Relaxed structures: IrCuAl4

One point defect at a time was put into IrCuAl4: Ir-on-Cu antisite; Ir vacancy; B interstitial. The perfect cell has 24 atoms. Its lattice was held, and the atoms relaxed.

A neutral Ir-on-Cu antisite in IrCuAl4 (I422), 24-atom cell, relaxed in PBE (VASP):
{"group": "I422", "cell": {"a": 8.592, "c": 10.017}, "sites": [["Al", "16k", 0.0889, 0.2517, 0.3729], ["Al", "16k", 0.0889, 0.2478, 0.877], ["Cu", "2b", 0, 0, 0.5], ["Cu", "4d", 0, 0.5, 0.25], ["Ir", "2a", 0, 0, 0], ["Ir", "4c", 0, 0.5, 0], ["Ir", "4e", 0, 0, 0.2602]]}

A neutral Ir vacancy in IrCuAl4 (I422), 24-atom cell, relaxed in PBE (VASP):
{"group": "I422", "cell": {"a": 8.592, "c": 10.017}, "sites": [["Al", "16k", 0.0835, 0.2481, 0.1241], ["Al", "16k", 0.0877, 0.2461, 0.629], ["Cu", "4c", 0, 0.5, 0], ["Cu", "4e", 0, 0, 0.2339], ["Ir", "2b", 0, 0, 0.5], ["Ir", "4d", 0, 0.5, 0.25]]}

A neutral B interstitial in IrCuAl4 (I422), 24-atom cell, relaxed in PBE (VASP):
25
Lattice="-6.0755 0 -5.0084 0 -6.0755 5.0084 0 6.0755 5.0084" pbc="T T T"
Al -3.992 -0.955 -1.424
Al -4.981 1.901 -0.871
Al -4.976 -1.95 0.864
Al -4.125 -5.066 1.248
Al -2.038 -1.053 1.213
Al -0.894 2.098 1.217
Al -5.099 3.966 1.25
Al -3.98 0.886 1.389
B -5.375 -3.122 2.464
Ir -3.116 -3.068 2.478
Cu -0.039 -0.026 2.483
Ir -2.987 3.009 2.479
Al -2.045 -5.089 3.741
Al -0.991 -2.117 3.691
Al -4.106 -1.058 3.712
Al -2.102 0.923 3.707
Al -5.101 2.051 3.705
Al -0.874 3.901 3.706
Cu -2.972 -3.051 5.008
Ir -0.099 -0.036 4.985
Cu -2.974 2.997 4.956
Ir -0.022 6.034 4.979
Al -2.107 -0.976 6.268
Al -0.994 2.056 6.276
Cu -0.038 -0.019 7.484
